Relaxed structures: MnFePtNi

Biaxial strain was applied to MnFePtNi in the (001) plane. Positive strain is tensile. Indices refer to the conventional cell of the ordered crystal (Pmmm). On the tetragonal axes of the simpler crystal in which Mn and Fe aren't told apart, (001) is of the type {001}. The atoms and the rest of the lattice relaxed, so that the only stress is the imposed one.

MnFePtNi (Pmmm), -0.8% biaxial strain in the (001) plane, spin-polarized, relaxed in PBEsol (VASP):
{"group": "Pmmm", "cell": {"a": 3.61, "b": 3.632, "c": 3.709}, "sites": [["Fe", "1f", 0.5, 0.5, 0], ["Mn", "1a", 0, 0, 0], ["Ni", "1d", 0.5, 0, 0.5], ["Pt", "1g", 0, 0.5, 0.5]]}

MnFePtNi (Pmmm), -1.6% biaxial strain in the (001) plane, spin-polarized, relaxed in PBEsol (VASP):
{"group": "Pmmm", "cell": {"a": 3.58, "b": 3.602, "c": 3.738}, "sites": [["Fe", "1f", 0.5, 0.5, 0], ["Mn", "1a", 0, 0, 0], ["Ni", "1d", 0.5, 0, 0.5], ["Pt", "1g", 0, 0.5, 0.5]]}

MnFePtNi (Pmmm), -2.4% biaxial strain in the (001) plane, spin-polarized, relaxed in PBEsol (VASP):
{"group": "Pmmm", "cell": {"a": 3.551, "b": 3.573, "c": 3.767}, "sites": [["Fe", "1h", 0.5, 0.5, 0.5], ["Mn", "1c", 0, 0, 0.5], ["Ni", "1b", 0.5, 0, 0], ["Pt", "1e", 0, 0.5, 0]]}

MnFePtNi (Pmmm), -2.4% biaxial strain in the (001) plane, other dimensions held, spin-polarized, relaxed in PBEsol (VASP):
{"group": "Pmmm", "cell": {"a": 3.551, "b": 3.573, "c": 3.68}, "sites": [["Fe", "1f", 0.5, 0.5, 0], ["Mn", "1a", 0, 0, 0], ["Ni", "1d", 0.5, 0, 0.5], ["Pt", "1g", 0, 0.5, 0.5]]}
